Relaxed structures: PtCu2

Films of PtCu2 with (001) faces were cut to different thicknesses. Each has the bulk's composition, and bare surfaces. The in-plane lattice was held at the bulk's, and all atoms relaxed.

PtCu2 (I4/mmm), relaxed in PBEsol (VASP):
{"group": "I4/mmm", "cell": {"a": 2.756, "c": 9.963}, "sites": [["Cu", "4e", 0, 0, 0.3262], ["Pt", "2a", 0, 0, 0]]}

The (001) surface of PtCu2 (I4/mmm), 4.9 Å film, relaxed in PBEsol (VASP):
3
Lattice="2.7562 0 0 0 2.7562 0 0 0 16.4117" pbc="T T F"
Cu 0 0 6.534
Pt 1.378 1.378 8.206
Cu 0 0 9.878

The (001) surface of PtCu2 (I4/mmm), 9.8 Å film, relaxed in PBEsol (VASP):
6
Lattice="2.7562 0 0 0 2.7562 0 0 0 21.312" pbc="T T F"
Cu 0 0 6.488
Pt 1.378 1.378 8.161
Cu 0 0 9.897
Cu 1.378 1.378 11.415
Pt 0 0 13.151
Cu 1.378 1.378 14.824

The (001) surface of PtCu2 (I4/mmm), 14.7 Å film, relaxed in PBEsol (VASP):
9
Lattice="2.7562 0 0 0 2.7562 0 0 0 26.2123" pbc="T T F"
Cu 0 0 6.447
Pt 1.378 1.378 8.12
Cu 0 0 9.853
Cu 1.378 1.378 11.371
Pt 0 0 13.106
Cu 1.378 1.378 14.841
Cu 0 0 16.359
Pt 1.378 1.378 18.093
Cu 0 0 19.765

The (001) surface of PtCu2 (I4/mmm), 19.6 Å film, relaxed in PBEsol (VASP):
12
Lattice="2.7562 0 0 0 2.7562 0 0 0 31.1127" pbc="T T F"
Cu 0 0 6.409
Pt 1.378 1.378 8.082
Cu 0 0 9.816
Cu 1.378 1.378 11.332
Pt 0 0 13.066
Cu 1.378 1.378 14.797
Cu 0 0 16.315
Pt 1.378 1.378 18.047
Cu 0 0 19.78
Cu 1.378 1.378 21.297
Pt 0 0 23.031
Cu 1.378 1.378 24.704
